V3Si2C2N3 (R3m)

V3Si2C2N3 was modelled from Ti3Cr2C2N3 (R3m; itself made from TiN by substitution) by replacing Ti by V, then replacing Cr by Si.

Method
We optimised the atoms and lattice with plane-wave r2SCAN in VASP, keeping the symmetry. We then ran N12 (VASP) on the result. For comparison we relaxed it with PBEsol (VASP) and the machine-learned potential SevenNet-l3i5.

Computing times, on virtual CPUs of a shared Intel Xeon server
Method | k-points | One run
r2SCAN (VASP) | 12×12×12 | not given
PBEsol (VASP) | 12×12×12 | not given
N12 (VASP) | 12×12×12 | not given
SevenNet-l3i5 | n/a | 1 s on 1 CPU
PBEsol+DMFT (w2dynamics) | 14×14×14 | 26 min on 8 CPUs
One run is the wall time to compute the 10-atom cell from scratch, at fixed geometry with those k-points, plus any analysis of its bands, orbitals and charges, which differs between methods. DMFT's k-points and times are for primitive cells, which can have fewer atoms, and one run covers its bands and all the iterations of its loop.

A machine-learned potential finds that this structure, once disturbed, distorts and gains at least 148 meV per atom. r2SCAN tends to overstate a metal's moments. The formation energy's elemental references include diamond-cubic C. N12 is a nonseparable gradient functional of the Minnesota family, fitted to molecules and solids. The density of states is a broadened average over interpolated bands, and can be 20% or more from the value at the Fermi level itself. The spins were started parallel, and another order may lie lower. A review of the runs doubts the density of states from r2SCAN (VASP), as the average over energy may be far from the value at the Fermi level itself, and can even change the other way.

Structure
The crystal is trigonal (R3m). Its primitive cell in POSCAR format:
V3Si2C2N3
1.0
1.4508 2.5129 0
-1.4508 2.5129 0
0 -1.6753 12.2167
C N V Si
2 3 3 2
Direct
0.9066 0.9066 0.7199
0.4998 0.4998 0.4993
0.306 0.306 0.918
0.0996 0.0996 0.2988
0.694 0.694 0.0821
0.1959 0.1959 0.5876
0.8016 0.8016 0.4048
0.4028 0.4028 0.2083
0.9998 0.9998 0.9994
0.5939 0.5939 0.7818

Properties
Property | Method and value
Formation energy (eV/atom) | PBEsol gives −0.615, SevenNet-l3i5 gives −0.510
Spin moment per atom (μB) | PBEsol gives 0.04, N12 gives 0.06
Volume per atom (Å³) | PBEsol gives 8.56, SevenNet-l3i5 gives 8.53
Density of states at E_F (states/eV per atom) | PBEsol gives 0.47, N12 gives 0.56

Dynamical mean-field theory (PBEsol+DMFT in w2dynamics; U = 5.8 eV and J = 0.64 eV on V d; a static U of 6 eV on N p) describes the paramagnet at 600 K. Such results depend on U and J, and some true Mott insulators stay metals. The paramagnet is a metal whose quasiparticles are damped, so its mass enhancement is rough. It has a mass enhancement of 2.8 and unscreened d moments of up to 1.6 μB. These are doubtful, since the loop parted the V sites' d counts by 0.3 electrons, which may be an artefact of its fixed density.

Stability
At 0 K, SevenNet-l3i5 finds it unstable, with imaginary vibration at the zone centre (down to 328i cm⁻¹).